Relaxed structures: Sr

In pure Sr, every Sr atom was replaced by Li, Ca or Ba. Each began in the structure of Sr, and the atoms and the lattice relaxed within its symmetry.

Sr (Im-3m), relaxed in revPBE (ABINIT):
{"group": "Im-3m", "cell": {"a": 4.855}, "sites": [["Sr", "2a", 0, 0, 0]]}

Ca (Im-3m), unstable to distortion according to a learned potential, relaxed in r2SCAN (VASP):
{"group": "Im-3m", "cell": {"a": 4.436}, "sites": [["Ca", "2a", 0, 0, 0]]}

Ba (Im-3m), relaxed in revPBE (ABINIT):
{"group": "Im-3m", "cell": {"a": 5.115}, "sites": [["Ba", "2a", 0, 0, 0]]}
